Relaxed structures: ScAg8

Films of ScAg8 were cut with (100) or (110) faces. Each has the bulk's composition, and bare surfaces. Indices refer to the conventional cell of the ordered crystal (I4/mmm). On the cubic axes of the simpler crystal in which Sc and Ag aren't told apart, (100) is of the type {110} and (110) is of the type {100}. The in-plane lattice was held at the bulk's, and all atoms relaxed.

ScAg8 (I4/mmm), relaxed in r2SCAN+SOC:
{"group": "I4/mmm", "cell": {"a": 8.751, "c": 4.157}, "sites": [["Ag", "8h", 0.1676, 0.1676, 0.5], ["Ag", "8i", 0, 0.3341, 0], ["Sc", "2a", 0, 0, 0]]}

The (100) surface of ScAg8 (I4/mmm), 8.6 Å film, relaxed in r2SCAN:
18
Lattice="8.7472 0 0 0 4.1647 0 0 0 20.2118" pbc="T T F"
Ag 2.91 0 6.511
Ag 5.837 0 6.511
Ag 0 0 6.61
Ag 1.447 2.082 7.864
Sc 4.374 2.082 7.855
Ag 7.3 2.082 7.864
Ag 0 0 9.447
Ag 2.899 0 9.416
Ag 5.848 0 9.416
Ag 1.474 2.082 10.796
Ag 4.374 2.082 10.765
Ag 7.273 2.082 10.796
Ag 2.927 0 12.348
Ag 5.821 0 12.348
Sc 0 0 12.357
Ag 4.374 2.082 13.602
Ag 1.464 2.082 13.701
Ag 7.284 2.082 13.701

The (100) surface of ScAg8 (I4/mmm), 8.6 Å film, relaxed in PBEsol:
18
Lattice="8.6386 0 0 0 4.121 0 0 0 20.2118" pbc="T T F"
Ag 0 0 6.649
Ag 2.872 0 6.553
Ag 5.766 0 6.553
Ag 1.428 2.061 7.9
Sc 4.319 2.061 7.887
Ag 7.21 2.061 7.9
Ag 2.866 0 9.419
Ag 5.773 0 9.419
Ag 0 0 9.451
Ag 1.453 2.061 10.793
Ag 4.319 2.061 10.761
Ag 7.185 2.061 10.793
Sc 0 0 12.325
Ag 2.891 0 12.311
Ag 5.748 0 12.311
Ag 4.319 2.061 13.563
Ag 1.447 2.061 13.659
Ag 7.192 2.061 13.659

The (100) surface of ScAg8 (I4/mmm), 8.6 Å film, relaxed in r2SCAN+SOC:
18
Lattice="8.7474 0 0 0 4.1592 0 0 0 20.2118" pbc="T T F"
Ag 2.91 0 6.511
Ag 5.838 0 6.511
Ag 0 0 6.61
Ag 1.447 2.08 7.865
Sc 4.374 2.08 7.855
Ag 7.3 2.08 7.865
Ag 0 0 9.447
Ag 2.899 0 9.416
Ag 5.848 0 9.416
Ag 1.474 2.08 10.796
Ag 4.374 2.08 10.765
Ag 7.273 2.08 10.796
Ag 2.927 0 12.347
Ag 5.821 0 12.347
Sc 0 0 12.357
Ag 4.374 2.08 13.602
Ag 1.464 2.08 13.701
Ag 7.283 2.08 13.701

The (110) surface of ScAg8 (I4/mmm), 12.2 Å film, relaxed in r2SCAN:
18
Lattice="4.1647 0 0 -2.0823 6.1852 0 0 0 23.199" pbc="T T F"
Ag 0 0 6.425
Ag 2.082 2.049 6.494
Ag 0 4.136 6.494
Sc 2.082 0 8.481
Ag 0 2.07 8.507
Ag 2.082 4.116 8.507
Ag 0 0 10.558
Ag 2.082 2.06 10.572
Ag 0 4.125 10.572
Ag 2.082 0 12.641
Ag 0 2.06 12.627
Ag 2.082 4.125 12.627
Sc 0 0 14.718
Ag 2.082 2.07 14.692
Ag 0 4.116 14.692
Ag 0 2.049 16.705
Ag 2.082 4.136 16.705
Ag 2.082 0 16.774

The (110) surface of ScAg8 (I4/mmm), 12.2 Å film, relaxed in PBEsol:
18
Lattice="4.121 0 0 -2.0605 6.1084 0 0 0 23.199" pbc="T T F"
Ag 0 0 6.489
Ag 2.061 2.029 6.555
Ag 0 4.079 6.555
Sc 2.061 0 8.517
Ag 0 2.042 8.547
Ag 2.061 4.067 8.547
Ag 0 0 10.574
Ag 2.061 2.036 10.584
Ag 0 4.072 10.584
Ag 2.061 0 12.625
Ag 0 2.036 12.615
Ag 2.061 4.072 12.615
Sc 0 0 14.682
Ag 2.061 2.042 14.652
Ag 0 4.067 14.652
Ag 0 2.029 16.644
Ag 2.061 4.079 16.644
Ag 2.061 0 16.71

The (110) surface of ScAg8 (I4/mmm), 12.2 Å film, relaxed in r2SCAN+SOC:
18
Lattice="4.1592 0 0 -2.0796 6.1854 0 0 0 23.199" pbc="T T F"
Ag 0 0 6.425
Ag 2.08 2.049 6.495
Ag 0 4.136 6.495
Sc 2.08 0 8.482
Ag 0 2.07 8.508
Ag 2.08 4.116 8.508
Ag 0 0 10.558
Ag 2.08 2.06 10.572
Ag 0 4.125 10.572
Ag 2.08 0 12.641
Ag 0 2.06 12.627
Ag 2.08 4.125 12.627
Sc 0 0 14.717
Ag 2.08 2.07 14.691
Ag 0 4.116 14.691
Ag 0 2.049 16.704
Ag 2.08 4.136 16.704
Ag 2.08 0 16.774
